Monoclinic K2Cd2F2Br3Cl from first principles

This crystal was built from KCdFCl2 (P21/m) by replacing 75% of the Cl by Br in an ordered pattern.

HSE06: hybrid DFT (VASP), gave the structure
r2SCAN: meta-GGA DFT (VASP), relaxed for itself
SevenNet-0+D3(BJ): machine-learned potential, relaxed for itself

Computing times, on virtual CPUs of a shared Intel Xeon server
Method | k-points | One run
HSE06 (VASP) | 2×4×2 | 9.5 min on 16 CPUs
r2SCAN (VASP) | 4×7×3 | 5.2 min on 8 CPUs
SevenNet-0+D3(BJ) | n/a | under 1 s on 1 CPU
One run is the wall time to compute the 10-atom cell from scratch, at fixed geometry with those k-points, plus any analysis of its bands, orbitals and charges, which differs between methods. Semilocal runs correct the energies, forces and stresses of HSE06 (VASP) for a coarse k-mesh, and a single run's time leaves them out.

The formation energy's elemental references include the Br2 molecule. The HSE06 k-mesh is coarse, which can put its gap about 0.05 eV off.

data_K2Cd2F2Br3Cl
_symmetry_space_group_name_H-M 'Pm'
_symmetry_Int_Tables_number 6
_cell_length_a 7.606
_cell_length_b 4.115
_cell_length_c 9.871
_cell_angle_alpha 90
_cell_angle_beta 108.76
_cell_angle_gamma 90
loop_
_atom_site_label
_atom_site_fract_x
_atom_site_fract_y
_atom_site_fract_z
F1 0.4375 0 0.3496
F2 0.5494 0.5 0.6427
Br1 0.1915 0 0.6812
Br2 0.8051 0.5 0.3293
Br3 0.6909 0 0.9519
Cl1 0.3375 0.5 0.0517
K1 0.7217 0 0.5947
K2 0.2679 0.5 0.3988
Cd1 0.5674 0 0.1832
Cd2 0.431 0.5 0.8169

K has 3 F at 2.56 to 2.68 Å.

Band gap (eV): HSE06 gives 4.55, r2SCAN gives 3.95
Formation energy (eV/atom): HSE06 gives −1.821, r2SCAN gives −1.952, SevenNet-0+D3(BJ) gives −1.816
Volume per atom (Å³): HSE06 gives 29.25, r2SCAN gives 28.42, SevenNet-0+D3(BJ) gives 27.94
Bulk modulus (GPa): SevenNet-0+D3(BJ) gives 17
Harmonic-mean electron mass (m_e): r2SCAN gives 0.454

In HSE06 the gap is indirect; the valence edge is mainly Br p.

At 0 K, SevenNet-0+D3(BJ) finds no imaginary vibration in a supercell of 80 atoms.